Relaxed structures: Ti4Cu2O

In Ti4Cu2O, one Ti atom in 16 (6-fold site) was replaced by Zr or Hf. All runs used one cell of 28 atoms, in which the atoms and the lattice relaxed.

Zr substituting for Ti (6-fold site) in Ti4Cu2O (Fd-3m), 1 in 16, spin-polarized, relaxed in r2SCAN:
{"group": "R-3m", "cell": {"a": 8.125, "c": 19.73}, "sites": [["Cu", "6c", 0, 0, 0.2924], ["Cu", "18h", 0.1006, 0.5503, 0.2668], ["O", "3a", 0, 0, 0], ["O", "9d", 0, 0.5, 0.5], ["Ti", "9e", 0, 0.5, 0], ["Ti", "18h", 0.0897, 0.5448, 0.6025], ["Ti", "18h", 0.0923, 0.5462, 0.8528], ["Zr", "3b", 0, 0, 0.5]]}

Zr substituting for Ti (6-fold site) in Ti4Cu2O (Fd-3m), 1 in 16, spin-polarized, relaxed in PBEsol:
{"group": "R-3m", "cell": {"a": 8.046, "c": 19.65}, "sites": [["Cu", "6c", 0, 0, 0.2933], ["Cu", "18h", 0.1036, 0.5518, 0.267], ["O", "3a", 0, 0, 0], ["O", "9d", 0, 0.5, 0.5], ["Ti", "9e", 0, 0.5, 0], ["Ti", "18h", 0.0937, 0.5468, 0.6016], ["Ti", "18h", 0.0966, 0.5483, 0.8521], ["Zr", "3b", 0, 0, 0.5]]}

Zr substituting for Ti (6-fold site) in Ti4Cu2O (Fd-3m), 1 in 16, spin-polarized, relaxed in HSE06:
{"group": "R-3m", "cell": {"a": 8.135, "c": 19.687}, "sites": [["Cu", "6c", 0, 0, 0.2918], ["Cu", "18h", 0.098, 0.549, 0.2662], ["O", "3a", 0, 0, 0], ["O", "9d", 0, 0.5, 0.5], ["Ti", "9e", 0, 0.5, 0], ["Ti", "18h", 0.0884, 0.5442, 0.6028], ["Ti", "18h", 0.0912, 0.5456, 0.8532], ["Zr", "3b", 0, 0, 0.5]]}

Hf substituting for Ti (6-fold site) in Ti4Cu2O (Fd-3m), 1 in 16, spin-polarized, relaxed in r2SCAN:
{"group": "R-3m", "cell": {"a": 8.115, "c": 19.728}, "sites": [["Cu", "6c", 0, 0, 0.2922], ["Cu", "18h", 0.1019, 0.5509, 0.2661], ["Hf", "3b", 0, 0, 0.5], ["O", "3a", 0, 0, 0], ["O", "9d", 0, 0.5, 0.5], ["Ti", "9e", 0, 0.5, 0], ["Ti", "18h", 0.0893, 0.5447, 0.6026], ["Ti", "18h", 0.0916, 0.5458, 0.8529]]}

Hf substituting for Ti (6-fold site) in Ti4Cu2O (Fd-3m), 1 in 16, spin-polarized, relaxed in PBEsol:
{"group": "R-3m", "cell": {"a": 8.042, "c": 19.634}, "sites": [["Cu", "6c", 0, 0, 0.2931], ["Cu", "18h", 0.1048, 0.5524, 0.2666], ["Hf", "3b", 0, 0, 0.5], ["O", "3a", 0, 0, 0], ["O", "9d", 0, 0.5, 0.5], ["Ti", "9e", 0, 0.5, 0], ["Ti", "18h", 0.0937, 0.5469, 0.6016], ["Ti", "18h", 0.0962, 0.5481, 0.852]]}

Hf substituting for Ti (6-fold site) in Ti4Cu2O (Fd-3m), 1 in 16, spin-polarized, relaxed in HSE06:
{"group": "R-3m", "cell": {"a": 8.123, "c": 19.709}, "sites": [["Cu", "6c", 0, 0, 0.2914], ["Cu", "18h", 0.0991, 0.5496, 0.2658], ["Hf", "3b", 0, 0, 0.5], ["O", "3a", 0, 0, 0], ["O", "9d", 0, 0.5, 0.5], ["Ti", "9e", 0, 0.5, 0], ["Ti", "18h", 0.0882, 0.5441, 0.6028], ["Ti", "18h", 0.0909, 0.5454, 0.8532]]}
